Relaxed structures: Hf2ZrSnO8

In Hf2ZrSnO8, every O atom was replaced by S or Se. Each began in the structure of Hf2ZrSnO8, and the atoms and the lattice relaxed within its symmetry.

Hf2ZrSnO8 (R3m), unstable to distortion according to a learned potential, relaxed in PBE:
{"group": "R3m", "cell": {"a": 3.588, "c": 36.032}, "sites": [["Hf", "3a", 0, 0, 0.2498], ["Hf", "3a", 0, 0, 0.501], ["O", "3a", 0, 0, 0.0622], ["O", "3a", 0, 0, 0.1884], ["O", "3a", 0, 0, 0.3112], ["O", "3a", 0, 0, 0.4383], ["O", "3a", 0, 0, 0.5624], ["O", "3a", 0, 0, 0.6869], ["O", "3a", 0, 0, 0.8134], ["O", "3a", 0, 0, 0.937], ["Sn", "3a", 0, 0, 0.7503], ["Zr", "3a", 0, 0, 0.999]]}

Hf2ZrSnSe8 (R3m), unstable to distortion according to a learned potential, relaxed in PBE:
{"group": "R3m", "cell": {"a": 4.812, "c": 44.738}, "sites": [["Hf", "3a", 0, 0, 0.4955], ["Hf", "3a", 0, 0, 0.7502], ["Se", "3a", 0, 0, 0.0696], ["Se", "3a", 0, 0, 0.1691], ["Se", "3a", 0, 0, 0.33], ["Se", "3a", 0, 0, 0.4315], ["Se", "3a", 0, 0, 0.5536], ["Se", "3a", 0, 0, 0.6894], ["Se", "3a", 0, 0, 0.8118], ["Se", "3a", 0, 0, 0.9456], ["Sn", "3a", 0, 0, 0.2496], ["Zr", "3a", 0, 0, 0.004]]}
